Computed properties of Ru2PtAg (Pmmm)

Ru2PtAg was built from Ru2IrAg (Pmmm; itself made from Ir by substitution) by replacing Ir by Pt.

VASP relaxed the cell in PBEsol, with PBE PAW potentials (Ru_pv, Ag, Pt), a 500 eV cutoff, Gaussian smearing of 0.1 eV. A copy was also relaxed with the machine-learned potential PET-OMAD-S.

Computing times, on virtual CPUs of a shared Intel Xeon server
Method | k-points | One run
PBEsol (VASP) | 15×11×7 | not given
r2SCAN (VASP) | 15×11×7 | not given
r2SCAN-L (VASP) | 15×11×7 | not given
HSE06 (VASP) | 12×10×6 | not given
PET-OMAD-S | n/a | under 1 s on 1 CPU
PBEsol+DMFT (w2dynamics) | 18×12×8 | 6 min on 8 CPUs
One run is the wall time to compute the 4-atom cell from scratch, at fixed geometry with those k-points, plus any analysis of its bands, orbitals and charges, which differs between methods. HSE06 (VASP) takes its exact exchange from every second k-point along each axis. DMFT's k-points and times are for primitive cells, which can have fewer atoms, and one run covers its bands and all the iterations of its loop.

The thermal expansion is from quasi-harmonic theory to first order, for the perfect crystal. Against 85 measured crystals, PBEsol's mean coefficient was typically 8% off in insulators and 12% in metals, mostly too low, and one time in ten a quarter off or more. The phonons were computed in supercells, with k-meshes of their own and a smearing of 0.3 eV. The learned potential's expansion is only a rough guide: typically 10% off PBEsol's, and at times a third or more. A metal's electrons add a small part, which the learned potential leaves out. The heat capacity is that of harmonic phonons and any free electrons at the static lattice, with the work of expansion. Against 97 measured crystals, PBEsol's heat capacity was typically 1.5% off, and one time in ten 5% or more.

Property | PBEsol | PET-OMAD-S
Formation energy (eV/atom) | 0.383 | 0.385
Volume per atom (Å³) | 14.53 | 14.51
Mean linear thermal expansion coefficient at 300 K (10⁻⁶/K) | 9.12 | 10.11
Heat capacity at constant pressure at 300 K (J/(K·mol of atoms)) | 25.1 | 24.3

It has no band gap in PBEsol, and the states at the Fermi level are mainly Ru d. It has none in HSE06 either. Dynamical mean-field theory (PBEsol+DMFT in w2dynamics; U = 4.7 eV and J = 0.62 eV on Ru d) describes the paramagnet at 600 K. Such results depend on U and J. The paramagnet is a Fermi liquid. It has a mass enhancement of 1.3 and no large unscreened d moment.

At 0 K, PBEsol finds no imaginary vibration at the zone centre. In PBEsol it is unstable against its elements.

The crystal is orthorhombic (Pmmm). Its primitive cell in fractional coordinates:
a, b, c = 2.677, 3.96, 5.482 Å; α, β, γ = 90°, 90°, 90°
Ru 0 0 0.7357
Ru 0 0 0.2643
Ag 0.5 0.5 0
Pt 0.5 0.5 0.5